Hg3ZnS2Se2 (P3m1)

Hg3ZnS2Se2 was built from Cd3ZnS2Se2 (P3m1; itself made from CdSe by substitution) by replacing Cd by Hg.

VASP relaxed the cell in PBEsol, with PBE PAW potentials (S, Zn, Se, Hg), a 450 eV cutoff, Gaussian smearing of 0.02 eV. That geometry also served for the hybrid HSE06 (VASP). A copy was also relaxed with the machine-learned potential MACE-MPA-0.

Computing times, on virtual CPUs of a shared server
Method | k-points | One run
PBEsol (VASP) | 8×8×2 | 96 s on 1 CPU
HSE06 (VASP) | 4×4×1 | 4.4 min on 1 CPU
MACE-MPA-0 | n/a | under 1 s on 1 CPU
One run is the wall time to compute the 8-atom cell from scratch, at fixed geometry with those k-points, plus any analysis of its bands, orbitals and charges, which differs between methods.

Spin-orbit coupling is left out of the properties listed below, though the crystal holds Hg. The formation energy's elemental references include the S8 molecule.

The crystal is trigonal (P3m1). Its primitive cell in JSON:
{"lattice_angstrom": [[4.1393, 0.0, 0.0], [-2.0697, 3.5847, 0.0], [0.0, 0.0, 13.7847]], "species": ["S", "S", "Zn", "Se", "Se", "Hg", "Hg", "Hg"], "fractional": [[0.6667, 0.3333, 0.4512], [0.6667, 0.3333, 0.9324], [0.3333, 0.6667, 0.4942], [0.3333, 0.6667, 0.1881], [0.3333, 0.6667, 0.6716], [0.6667, 0.3333, 0.2677], [0.6667, 0.3333, 0.75], [0.3333, 0.6667, 0.9966]]}

Band gap (eV): PBEsol gives 0.00, HSE06 gives 0.44
Formation energy (eV/atom): PBEsol gives −0.279, MACE-MPA-0 gives −0.281
Volume per atom (Å³): PBEsol gives 25.57, MACE-MPA-0 gives 27.10
Bulk modulus (GPa): MACE-MPA-0 gives 44

It has no band gap in PBEsol. The force field Stillinger-Weber disagrees on the bulk modulus, giving 65 GPa. mBJ in the program VASP has no result, as it failed a test of convergence.

At 0 K, MACE-MPA-0 finds no imaginary vibration in a supercell of 32 atoms.